Tetragonal CdCo2SiO5 from first principles

The starting structure is that of Cd3SiO5 (P4/nmm), with the Cd on one of its sites replaced by Co.

VASP relaxed the atoms and the lattice in PBE+U, with PBE PAW potentials (O, Si, Co, Cd), a 520 eV cutoff, Gaussian smearing of 0.05 eV, U = 3.32 eV on Co d and 4×4×5 k-points along the computed cell's own vectors. r2SCAN was run once at that geometry, with no U, from the same starting spins. The spins are collinear and spin–orbit coupling is left out, so no moment has an orbital part. An atom's moment is the part within a sphere round it, so the atoms' moments needn't add up to the cell's. In a test, such moments on V to Ni lay typically 0.2 to 0.4 μB from measured ordered moments. In a test, a search of spin orders like the one below ended with antiparallel spins for three in four known antiferromagnets, and with parallel ones for seven in eight ferromagnets.

Computing times, on virtual CPUs of a shared server
Method | k-points | Work | Runs | Total CPU time
PBE+U (VASP) | 4×4×5 | 1 cell of 18 atoms, relaxed | 7 | 5.3 h
r2SCAN (VASP) | 4×4×5 | 1 cell of 18 atoms, fixed geometry | 1 | 1.8 h
A total includes any relaxation, mostly from another method's geometry, and further runs for band edges, spin states, other properties or references, whose cells and meshes can differ.

A machine-learned potential finds that the relaxed structure, once disturbed, distorts and gains about 40 meV per atom or more. The PBE+U formation energy is against the pure elements, each relaxed by the same method but with no U on Co. It includes the fitted corrections of Wang et al. (2021) that the Materials Project uses: −0.687 eV for each O and −1.638 eV for each Co. In a test on known compounds, such values lay typically 0.05 eV per atom from measured enthalpies, and over 0.18 in one case of ten. It doesn't show whether the crystal is stable against other compounds.

Net spin moment of the 18-atom cell: PBE+U gives 0.00 μB, r2SCAN gives 0.00 μB
Formation energy: PBE+U gives −1.876 eV/atom
Volume: PBE+U gives 11.72 Å³ per atom

In PBE+U the state given has antiparallel spins that cancel, and a gap at the computed k-points. Its spins started with sizes of 4 μB on Co. The crystal was first relaxed from a start with parallel spins, and two other patterns of signs were then tried at that geometry. The lower lay 19 meV per atom of Co below the first state, so it was relaxed in its turn and is the one given. The first had parallel spins, with a net moment of 12.00 μB for this cell. An order that wasn't tried may lie lower. The relaxation kept the symmetry of the atoms and their starting spins. Any distortions of under 0.02 Å were then averaged out.

The crystal is tetragonal (P4/nmm). Its 18-atom cell in fractional coordinates:
a, b, c = 6.675, 6.675, 4.734 Å; α, β, γ = 90°, 90°, 90°
O 0 0.5 0.4072
O 0.5 0 0.5928
O 0.3113 0.5 0.7754
O 0.6887 0.5 0.7754
O 0 0.1887 0.7754
O 0 0.8113 0.7754
O 0.5 0.3113 0.2246
O 0.1887 0 0.2246
O 0.5 0.6887 0.2246
O 0.8113 0 0.2246
Si 0 0 0
Si 0.5 0.5 0
Co 0.25 0.25 0.5
Co 0.25 0.75 0.5
Co 0.75 0.25 0.5
Co 0.75 0.75 0.5
Cd 0 0.5 0.962
Cd 0.5 0 0.038

Spin moments in μB, in the same order of atoms:
PBE+U: 0.00 0.00 0.04 −0.04 0.00 0.00 0.00 0.04 0.00 −0.04 0.00 0.00 2.73 2.73 −2.73 −2.73 0.00 0.00
r2SCAN: 0.00 0.00 0.06 −0.06 0.00 0.00 0.00 0.06 0.00 −0.06 0.00 0.00 2.69 2.69 −2.69 −2.69 0.00 0.00